Relaxed structures: USb2

In USb2, one Sb atom in 16 (8-fold site) was replaced by Sn, Pb or Bi. All runs used one cell of 24 atoms, in which the atoms and the lattice relaxed.

Sn substituting for Sb (8-fold site) in USb2 (P4/nmm), 1 in 16, spin-polarized, relaxed in PBEsol:
24
Lattice="-4.2541 4.2533 0 -4.2541 -4.2533 0 4.2541 0 16.9987" pbc="T T T"
Sn -2.127 -2.127 0
Sb -4.254 0 0
Sb 0 0 0
Sb -2.127 2.127 0
U -4.282 -2.127 2.413
U -4.226 2.127 2.413
Sb -6.381 0.028 3.001
Sb -2.127 -0.028 3.001
Sb -4.256 -2.127 5.487
Sb -4.252 2.127 5.487
U -6.381 0.001 6.096
U -2.127 -0.001 6.096
Sb -2.127 -2.127 8.5
Sb -4.254 0 8.499
Sb 0 0 8.499
Sb -2.127 2.127 8.499
U 0.001 -2.127 10.903
U -0.001 2.127 10.903
Sb -2.127 -0.002 11.512
Sb 2.127 0.002 11.512
Sb 0.03 -2.127 13.997
Sb -0.03 2.127 13.997
U -2.127 -0.029 14.586
U 2.127 0.029 14.586

Pb substituting for Sb (8-fold site) in USb2 (P4/nmm), 1 in 16, spin-polarized, relaxed in PBEsol:
24
Lattice="-4.2657 4.2652 0 -4.2657 -4.2652 0 4.2657 0 17.0138" pbc="T T T"
Pb -2.133 -2.133 0
Sb -4.266 0 0
Sb 0 0 0
Sb -2.133 2.133 0
U -4.325 -2.133 2.436
U -4.207 2.133 2.436
Sb -2.133 -0.052 3.014
Sb -6.399 0.052 3.014
Sb -4.267 -2.133 5.505
Sb -4.264 2.133 5.505
U -6.399 0 6.106
U -2.133 0 6.106
Sb -2.133 -2.133 8.507
Sb -4.266 0 8.507
Sb 0 0 8.507
Sb -2.133 2.133 8.507
U 0 -2.133 10.908
U 0 2.133 10.908
Sb -2.133 -0.001 11.509
Sb 2.133 0.001 11.509
Sb 0.052 -2.133 14
Sb -0.052 2.133 14
U -2.133 -0.059 14.578
U 2.133 0.059 14.578

Bi substituting for Sb (8-fold site) in USb2 (P4/nmm), 1 in 16, spin-polarized, relaxed in PBEsol:
24
Lattice="-4.2675 4.2669 0 -4.2675 -4.2669 0 4.2675 0 17.0473" pbc="T T T"
Bi -2.134 -2.133 0
Sb -4.267 0 0
Sb 0 0 0
Sb -2.134 2.133 0
U -4.311 -2.133 2.436
U -4.224 2.133 2.436
Sb -6.401 0.033 3.038
Sb -2.134 -0.033 3.038
Sb -4.267 -2.133 5.516
Sb -4.268 2.133 5.516
U -6.401 -0.001 6.124
U -2.134 0.001 6.124
Sb -2.134 -2.133 8.524
Sb -4.267 0 8.524
Sb 0 0 8.524
Sb -2.134 2.133 8.523
U -0.001 -2.133 10.923
U 0.001 2.133 10.923
Sb -2.134 0 11.531
Sb 2.134 0 11.531
Sb 0.033 -2.133 14.01
Sb -0.033 2.133 14.01
U -2.134 -0.044 14.611
U 2.134 0.044 14.611
